Relaxed structures: Ba3TaTi2O9

In Ba3TaTi2O9, every Ti atom was replaced by Ru, Hf or Pb. Each began in the structure of Ba3TaTi2O9, and the atoms and the lattice relaxed within its symmetry.

Ba3TaPb2O9 (P4/mmm), held on the lattice of Ba3TaTi2O9, relaxed in PBE:
{"group": "P4/mmm", "cell": {"a": 4.054, "c": 12.244}, "sites": [["Ba", "1d", 0.5, 0.5, 0.5], ["Ba", "2h", 0.5, 0.5, 0.1676], ["O", "1b", 0, 0, 0.5], ["O", "2f", 0, 0.5, 0], ["O", "2g", 0, 0, 0.154], ["O", "4i", 0, 0.5, 0.3222], ["Pb", "2g", 0, 0, 0.3309], ["Ta", "1a", 0, 0, 0]]}
